Relaxed structures: Li2BrCl

In Li2BrCl, one Br atom in 8 (site 1 of 2) was replaced by S, Se or I. All runs used one cell of 32 atoms, in which the atoms and the lattice relaxed.

Li2BrCl (Imma), relaxed in PBEsol (GPAW):
{"group": "Imma", "cell": {"a": 7.439, "b": 10.522, "c": 7.435}, "sites": [["Br", "4a", 0, 0, 0], ["Br", "4d", 0.25, 0.25, 0.75], ["Cl", "4b", 0, 0, 0.5], ["Cl", "4c", 0.25, 0.25, 0.25], ["Li", "4e", 0, 0.25, 0.0096], ["Li", "4e", 0, 0.25, 0.4914], ["Li", "8g", 0.25, 0.0046, 0.25]]}

S substituting for Br (site 1 of 2) in Li2BrCl (Imma), 1 in 8, spin-polarized, relaxed in PBEsol (GPAW):
32
Lattice="0 5.2899 -5.2728 0 -5.2228 -5.2061 -10.4758 0 0" pbc="T T T"
Li -7.857 0.217 -7.955
Br -10.448 0.031 -7.86
Br -5.266 0.031 -7.86
Li -2.619 -0.037 -7.809
Li -7.857 -2.68 -5.32
Li -2.619 -2.55 -5.292
Cl -5.233 2.66 -5.28
Cl -0.005 2.66 -5.28
Cl -5.233 -2.593 -5.199
Cl -0.005 -2.593 -5.199
Br -7.857 0.034 -5.239
Li -5.175 0.034 -5.239
Cl -2.619 0.034 -5.239
Li -0.063 0.034 -5.239
Li -2.619 2.618 -5.186
Li -7.857 2.747 -5.159
Li -2.619 0.104 -2.67
Li -10.42 -2.611 -2.603
Cl -7.857 -2.611 -2.603
Li -5.293 -2.611 -2.603
Br -2.619 -2.611 -2.603
Br -10.448 0.036 -2.618
Br -5.266 0.036 -2.618
Li -10.356 2.645 -2.636
S -7.857 2.645 -2.636
Li -5.358 2.645 -2.636
Cl -2.619 2.645 -2.636
Li -7.857 -0.15 -2.524
Li -10.44 0 0
Cl -7.857 0 0
Li -5.274 0 0
Br -2.619 0 0

Se substituting for Br (site 1 of 2) in Li2BrCl (Imma), 1 in 8, spin-polarized, relaxed in PBEsol (GPAW):
32
Lattice="0 5.2967 -5.2805 0 -5.2392 -5.2234 -10.5202 0 0" pbc="T T T"
Li -7.89 0.21 -7.971
Br -10.505 0.036 -7.879
Br -5.276 0.036 -7.879
Li -2.63 -0.026 -7.827
Li -2.63 -2.56 -5.291
Br -7.89 0.029 -5.252
Li -5.197 0.029 -5.252
Cl -2.63 0.029 -5.252
Li -0.063 0.029 -5.252
Li -7.89 2.738 -5.279
Cl -5.241 2.662 -5.301
Cl -0.019 2.662 -5.301
Li -7.89 -2.681 -5.225
Cl -5.241 -2.604 -5.203
Cl -0.019 -2.604 -5.203
Li -2.63 2.618 -5.213
Li -2.63 0.083 -2.677
Li -10.497 -2.62 -2.612
Cl -7.89 -2.62 -2.612
Li -5.283 -2.62 -2.612
Br -2.63 -2.62 -2.612
Br -10.505 0.021 -2.625
Br -5.276 0.021 -2.625
Li -10.498 2.648 -2.64
Se -7.89 2.648 -2.64
Li -5.282 2.648 -2.64
Cl -2.63 2.648 -2.64
Li -7.89 -0.152 -2.533
Li -10.491 0 0
Cl -7.89 0 0
Li -5.289 0 0
Br -2.63 0 0

I substituting for Br (site 1 of 2) in Li2BrCl (Imma), 1 in 8, relaxed in PBEsol (GPAW):
32
Lattice="0 5.2981 -5.2914 0 -5.3045 -5.2978 -10.6007 0 0" pbc="T T T"
Li -7.951 0.136 -7.993
Br -5.281 0.011 -7.941
Li -2.65 -0.032 -7.89
Br -0.02 0.011 -7.941
Li -7.951 2.692 -5.428
Cl -5.268 -2.651 -5.271
Cl -0.032 -2.651 -5.271
Li -2.65 -2.608 -5.32
Br -7.951 -0.003 -5.295
Li -5.249 -0.003 -5.295
Cl -2.65 -0.003 -5.295
Li -0.052 -0.003 -5.295
Cl -5.268 2.645 -5.318
Li -2.65 2.602 -5.269
Cl -0.032 2.645 -5.318
Li -7.951 -2.698 -5.161
Li -2.65 0.026 -2.699
Cl -7.951 -2.652 -2.649
Li -5.289 -2.652 -2.649
Br -2.65 -2.652 -2.649
Li -0.011 -2.652 -2.649
Li -7.951 -0.142 -2.596
Br -5.281 -0.018 -2.648
Br -0.02 -0.018 -2.648
I -7.951 2.649 -2.646
Li -5.139 2.649 -2.646
Cl -2.65 2.649 -2.646
Li -0.161 2.649 -2.646
Li -10.558 0 0
Cl -7.951 0 0
Li -5.343 0 0
Br -2.65 0 0
